Relaxed structures: Zn5S3Se2

Hydrostatic pressure was applied to Zn5S3Se2. The atoms and the lattice relaxed at each pressure.

Zn5S3Se2 (R3m), at 1 GPa, relaxed in PBEsol:
{"group": "R3m", "cell": {"a": 3.845, "c": 47.256}, "sites": [["S", "3a", 0, 0, 0.0513], ["S", "3a", 0, 0, 0.7823], ["S", "3a", 0, 0, 0.9168], ["Se", "3a", 0, 0, 0.3169], ["Se", "3a", 0, 0, 0.5158], ["Zn", "3a", 0, 0, 0.0026], ["Zn", "3a", 0, 0, 0.2654], ["Zn", "3a", 0, 0, 0.4643], ["Zn", "3a", 0, 0, 0.7333], ["Zn", "3a", 0, 0, 0.8681]]}

Zn5S3Se2 (R3m), at 2 GPa, relaxed in PBEsol:
{"group": "R3m", "cell": {"a": 3.828, "c": 47.063}, "sites": [["S", "3a", 0, 0, 0.0513], ["S", "3a", 0, 0, 0.7823], ["S", "3a", 0, 0, 0.9168], ["Se", "3a", 0, 0, 0.3169], ["Se", "3a", 0, 0, 0.5157], ["Zn", "3a", 0, 0, 0.0026], ["Zn", "3a", 0, 0, 0.2654], ["Zn", "3a", 0, 0, 0.4643], ["Zn", "3a", 0, 0, 0.7333], ["Zn", "3a", 0, 0, 0.8681]]}

Zn5S3Se2 (R3m), at 3 GPa, relaxed in PBEsol:
{"group": "R3m", "cell": {"a": 3.812, "c": 46.882}, "sites": [["S", "3a", 0, 0, 0.0513], ["S", "3a", 0, 0, 0.7823], ["S", "3a", 0, 0, 0.9168], ["Se", "3a", 0, 0, 0.3169], ["Se", "3a", 0, 0, 0.5157], ["Zn", "3a", 0, 0, 0.0026], ["Zn", "3a", 0, 0, 0.2654], ["Zn", "3a", 0, 0, 0.4643], ["Zn", "3a", 0, 0, 0.7333], ["Zn", "3a", 0, 0, 0.8681]]}
